Relaxed structures: TiVW4N6

One point defect at a time was put into TiVW4N6: N vacancy (site 1 of 6); W vacancy (site 2 of 4); C interstitial. The perfect cell has 24 atoms. Its lattice was held, and the atoms relaxed.

TiVW4N6 (Pm), relaxed in r2SCAN:
{"group": "Pm", "cell": {"a": 5.685, "b": 2.803, "c": 7.514, "beta": 100.78}, "sites": [["N", "1a", 0.0543, 0, 0.2202], ["N", "1a", 0.2275, 0, 0.8913], ["N", "1a", 0.3894, 0, 0.5548], ["N", "1a", 0.5533, 0, 0.2191], ["N", "1a", 0.7192, 0, 0.8926], ["N", "1a", 0.8896, 0, 0.5569], ["Ti", "1b", 0.8295, 0.5, 0.3316], ["V", "1b", 0.4978, 0.5, 0.9994], ["W", "1b", 0.0011, 0.5, 0.9983], ["W", "1b", 0.169, 0.5, 0.6697], ["W", "1b", 0.3361, 0.5, 0.3288], ["W", "1b", 0.6665, 0.5, 0.6706]]}

TiVW4N6 (Pm), relaxed in PBEsol:
{"group": "Pm", "cell": {"a": 5.658, "b": 2.789, "c": 7.479, "beta": 100.77}, "sites": [["N", "1a", 0.0541, 0, 0.2205], ["N", "1a", 0.2283, 0, 0.8916], ["N", "1a", 0.3894, 0, 0.5547], ["N", "1a", 0.5538, 0, 0.2187], ["N", "1a", 0.7184, 0, 0.8931], ["N", "1a", 0.8893, 0, 0.5563], ["Ti", "1b", 0.8298, 0.5, 0.3315], ["V", "1b", 0.4979, 0.5, 0.9995], ["W", "1b", 0.0009, 0.5, 0.9986], ["W", "1b", 0.1686, 0.5, 0.6696], ["W", "1b", 0.3362, 0.5, 0.3288], ["W", "1b", 0.6668, 0.5, 0.6705]]}

A neutral N vacancy (site 1 of 6) in TiVW4N6 (Pm), 24-atom cell, relaxed in r2SCAN:
23
Lattice="0 -5.6054 0 5.6855 0 0.0059 -1.4137 2.8027 7.3802" pbc="T T T"
N -0.004 -2.803 1.617
N 2.84 -2.803 1.592
N -0.013 0 1.638
N 2.824 0 1.629
W 1.442 -4.202 2.424
Ti 4.246 -4.204 2.441
W 1.442 -1.403 2.424
Ti 4.246 -1.401 2.441
N 1.427 -2.803 4.115
N 4.296 -2.803 4.125
N 1.441 0 4.106
N 4.273 0 4.119
W 0.011 -1.4 4.953
W 2.855 -1.374 4.96
W 0.011 1.4 4.953
W 2.855 1.374 4.96
N 0.016 -2.803 6.563
N 2.838 -2.803 6.578
N 0.044 0 6.588
V 1.419 -1.417 7.374
W 4.266 -1.382 7.375
V 1.419 1.417 7.374
W 4.266 1.382 7.375

A neutral N vacancy (site 1 of 6) in TiVW4N6 (Pm), 24-atom cell, relaxed in PBEsol:
23
Lattice="0 -5.5789 0 5.6579 0 0.0063 -1.4063 2.7895 7.346" pbc="T T T"
N -0.007 -2.789 1.609
N 2.83 -2.789 1.579
N -0.012 0 1.63
N 2.816 0 1.614
W 1.436 -4.182 2.412
Ti 4.227 -4.185 2.433
W 1.436 -1.397 2.412
Ti 4.227 -1.394 2.433
N 1.423 -2.789 4.092
N 4.269 -2.789 4.101
N 1.436 0 4.085
N 4.252 0 4.096
W 0.011 -1.394 4.929
W 2.841 -1.372 4.933
W 0.011 1.394 4.929
W 2.841 1.372 4.933
N 0.022 -2.789 6.543
N 2.818 -2.789 6.555
N 0.048 0 6.561
V 1.407 -1.414 7.344
W 4.248 -1.379 7.343
V 1.407 1.414 7.344
W 4.248 1.379 7.343

A neutral W vacancy (site 2 of 4) in TiVW4N6 (Pm), 24-atom cell, relaxed in r2SCAN:
23
Lattice="0 -5.6054 0 5.6855 0 0.0059 -1.4137 2.8027 7.3802" pbc="T T T"
V 2.878 -4.204 0.022
W 5.662 -4.204 0.029
N -0.027 -2.802 1.624
N 2.827 -2.815 1.643
N -0.027 0 1.624
N 2.827 0.012 1.643
W 1.433 -4.204 2.445
W 1.425 -1.401 2.418
Ti 4.211 -4.204 2.512
Ti 4.263 -1.401 2.466
N 1.427 -2.738 4.08
N 4.324 -2.72 4.123
N 1.427 -0.065 4.08
N 4.324 -0.082 4.123
W 0.013 -1.401 4.868
W 2.863 -1.401 4.945
W -0.002 1.401 4.925
N 0.029 -2.824 6.563
N 2.846 -2.717 6.609
N 2.846 -0.086 6.609
N 0.029 0.022 6.563
W 4.248 1.401 7.338
V 1.42 1.401 7.353

A neutral W vacancy (site 2 of 4) in TiVW4N6 (Pm), 24-atom cell, relaxed in PBEsol:
23
Lattice="0 -5.5789 0 5.6579 0 0.0063 -1.4063 2.7895 7.346" pbc="T T T"
V 2.858 -4.184 0.023
W 5.635 -4.184 0.031
N -0.029 -2.79 1.621
N 2.817 -2.803 1.631
N -0.029 0 1.621
N 2.817 0.014 1.631
W 1.425 -4.184 2.434
W 1.417 -1.395 2.405
Ti 4.198 -4.184 2.496
Ti 4.242 -1.395 2.455
N 1.425 -2.732 4.061
N 4.3 -2.713 4.104
N 1.425 -0.057 4.061
N 4.3 -0.076 4.104
W 0.014 -1.395 4.849
W 2.849 -1.395 4.922
W -0.002 1.395 4.895
N 0.034 -2.813 6.534
N 0.034 0.023 6.534
N 2.827 -2.712 6.579
N 2.827 -0.077 6.579
V 1.415 1.395 7.323
W 4.225 1.395 7.308

A neutral C interstitial in TiVW4N6 (Pm), 24-atom cell, relaxed in r2SCAN:
25
Lattice="0 -5.6054 0 5.6855 0 0.0059 -1.4137 2.8027 7.3802" pbc="T T T"
W 5.655 -4.195 0.025
W 5.655 -1.41 0.025
N 2.908 -2.803 1.494
N -0.015 -2.803 1.626
N -0.031 0 1.634
N 2.908 0 1.583
W 1.487 -4.257 2.278
W 1.487 -1.348 2.278
Ti 4.263 -4.204 2.451
Ti 4.263 -1.401 2.451
N 1.889 -2.803 3.549
N 4.309 -2.803 4.132
N 1.411 0 4.105
N 4.235 0 4.071
C 1.203 -2.803 4.693
W 2.794 -1.44 4.938
W 2.794 1.44 4.938
W -0.116 -1.349 5.04
W -0.116 1.349 5.04
N 0.036 0 6.642
N 2.838 0 6.562
N -0.042 -2.803 6.671
N 2.852 -2.803 6.67
V 1.435 -1.404 7.38
V 1.435 1.404 7.38

A neutral C interstitial in TiVW4N6 (Pm), 24-atom cell, relaxed in PBEsol:
25
Lattice="0 -5.5789 0 5.6579 0 0.0063 -1.4063 2.7895 7.346" pbc="T T T"
W 5.624 -4.177 0.026
W 5.624 -1.402 0.026
N 2.89 -2.789 1.483
N -0.017 -2.789 1.623
N -0.038 0 1.627
N 2.885 0 1.571
W 1.473 -4.233 2.279
W 1.473 -1.346 2.279
Ti 4.238 -4.184 2.438
Ti 4.238 -1.395 2.438
N 1.921 -2.789 3.541
N 4.207 0 4.046
N 4.305 -2.789 4.111
N 1.397 0 4.082
C 1.212 -2.789 4.675
W 2.787 -1.425 4.921
W 2.787 1.425 4.921
W -0.108 -1.341 5.006
W -0.108 1.341 5.006
N 2.816 0 6.54
N -0.036 -2.789 6.635
N 2.828 -2.789 6.64
N 0.032 0 6.61
V 1.423 -1.398 7.341
V 1.423 1.398 7.341
